Crystal record: Ag2TaNbO6 (R3)

This crystal was built from Li2TaNbO6 (R3; itself made from LiNbO3 by substitution) by replacing Li by Ag.

Our DFT code relaxed the cell in PBE, with our DFT code's soft PAW datasets, plane waves to 420 eV, Gaussian smearing of 0.02 eV. That geometry also served for the hybrid HSE06@PBE (GPAW). A copy was also relaxed with the machine-learned potential MACE-MPA-0.

Computing times, on virtual CPUs of a shared Intel Xeon (Granite Rapids) server
Method | k-points | One run
PBE (our DFT code) | 6×6×6 | 1.9 min on 1 CPU
r2SCAN (our DFT code) | 6×6×6 | 17 s on 4 CPUs
HSE06@PBE (GPAW) | 3×3×3 | not given
MACE-MPA-0 | n/a | under 1 s on 1 CPU
One run is the wall time to compute the 10-atom cell from scratch, at fixed geometry with those k-points, plus any analysis of its bands, orbitals and charges, which differs between methods.

The HSE06@PBE k-mesh misses a band edge, which was reached by a step of 0.10 eV along the PBE bands. In PBE, the valence edge lies off the points of symmetry and was only roughly located, which at times puts the hole mass 10% or more off.

The crystal is trigonal (R3). Its primitive cell in fractional coordinates:
a, b, c = 6.382, 6.382, 6.382 Å; α, β, γ = 49.99°, 49.99°, 49.99°
Ag 0.6412 0.6412 0.6412
Ag 0.3605 0.3605 0.3605
O 0.0367 0.4419 0.8194
O 0.8194 0.0367 0.4419
O 0.4419 0.8194 0.0367
O 0.9622 0.557 0.1809
O 0.1809 0.9622 0.557
O 0.557 0.1809 0.9622
Nb 0.8471 0.8471 0.8471
Ta 0.1533 0.1533 0.1533

Band gap (eV): PBE gives 2.23, HSE06@PBE gives 3.96
Formation energy (eV/atom): PBE gives −1.928, MACE-MPA-0 gives −2.045
Volume per atom (Å³): PBE gives 14.03, MACE-MPA-0 gives 14.26
Bulk modulus (GPa): MACE-MPA-0 gives 80
Harmonic-mean electron mass (m_e): PBE gives 1.039
Harmonic-mean hole mass (m_e): PBE gives 2.09

In PBE the gap is nearly direct; the valence edge is mainly Ag d and O p. r2SCAN in our DFT code disagrees on the harmonic-mean electron mass, giving 1.427 m_e.

At 0 K, PBE finds almost no stiffness against one strain.